Relaxed structures: Ta2Nb3MoC6

Biaxial strain was applied to Ta2Nb3MoC6 in the (11-20) plane. Positive strain is tensile. The atoms and the rest of the lattice relaxed, so that the only stress is the imposed one.

Ta2Nb3MoC6 (P3m1), -1% biaxial strain in the (11-20) plane, relaxed in PBEsol:
{"group": "Cm", "cell": {"a": 5.373, "b": 3.152, "c": 15.15, "beta": 90.0}, "sites": [["C", "2a", 0.0001, 0, 0.7531], ["C", "2a", 0.1665, 0.5, 0.0796], ["C", "2a", 0.1668, 0.5, 0.5851], ["C", "2a", 0.3332, 0, 0.9145], ["C", "2a", 0.3335, 0, 0.4183], ["C", "2a", 0.5, 0.5, 0.2493], ["Mo", "2a", 0.1664, 0.5, 0.8336], ["Nb", "2a", 0.1667, 0.5, 0.3326], ["Nb", "2a", 0.3332, 0, 0.166], ["Nb", "2a", 0.3338, 0, 0.6696], ["Ta", "2a", 0.0001, 0, 0.5017], ["Ta", "2a", 0.4997, 0.5, 0.9965]]}

Ta2Nb3MoC6 (P3m1), -2% biaxial strain in the (11-20) plane, relaxed in PBEsol:
{"group": "Cm", "cell": {"a": 5.319, "b": 3.173, "c": 14.997, "beta": 90.0}, "sites": [["C", "2a", 0.0002, 0, 0.7532], ["C", "2a", 0.1663, 0.5, 0.0796], ["C", "2a", 0.1668, 0.5, 0.5852], ["C", "2a", 0.3331, 0, 0.9144], ["C", "2a", 0.3336, 0, 0.4182], ["C", "2a", 0.5, 0.5, 0.2493], ["Mo", "2a", 0.1665, 0.5, 0.8337], ["Nb", "2a", 0.1667, 0.5, 0.3325], ["Nb", "2a", 0.3333, 0, 0.1661], ["Nb", "2a", 0.3339, 0, 0.6695], ["Ta", "2a", 0.0002, 0, 0.5017], ["Ta", "2a", 0.4995, 0.5, 0.9966]]}

Ta2Nb3MoC6 (P3m1), -3% biaxial strain in the (11-20) plane, relaxed in PBEsol:
{"group": "Cm", "cell": {"a": 5.264, "b": 3.198, "c": 14.844, "beta": 90.0}, "sites": [["C", "2a", 0.0004, 0, 0.7533], ["C", "2a", 0.1661, 0.5, 0.0797], ["C", "2a", 0.1667, 0.5, 0.5853], ["C", "2a", 0.3331, 0, 0.9142], ["C", "2a", 0.3337, 0, 0.4181], ["C", "2a", 0.5, 0.5, 0.2494], ["Mo", "2a", 0.1666, 0.5, 0.8337], ["Nb", "2a", 0.1665, 0.5, 0.3325], ["Nb", "2a", 0.3333, 0, 0.1661], ["Nb", "2a", 0.334, 0, 0.6695], ["Ta", "2a", 0.0002, 0, 0.5017], ["Ta", "2a", 0.4993, 0.5, 0.9966]]}

Ta2Nb3MoC6 (P3m1), -3% biaxial strain in the (11-20) plane, other dimensions held, relaxed in PBEsol:
{"group": "Cm", "cell": {"a": 5.264, "b": 3.133, "c": 14.844, "beta": 90.0}, "sites": [["C", "2a", 0.0002, 0, 0.7532], ["C", "2a", 0.1663, 0.5, 0.0798], ["C", "2a", 0.1667, 0.5, 0.5853], ["C", "2a", 0.3332, 0, 0.9143], ["C", "2a", 0.3335, 0, 0.4181], ["C", "2a", 0.5, 0.5, 0.2493], ["Mo", "2a", 0.1665, 0.5, 0.8334], ["Nb", "2a", 0.1668, 0.5, 0.3327], ["Nb", "2a", 0.3332, 0, 0.166], ["Nb", "2a", 0.3339, 0, 0.6696], ["Ta", "2a", 0.4996, 0.5, 0.9967], ["Ta", "2a", 0.5, 0.5, 0.5016]]}
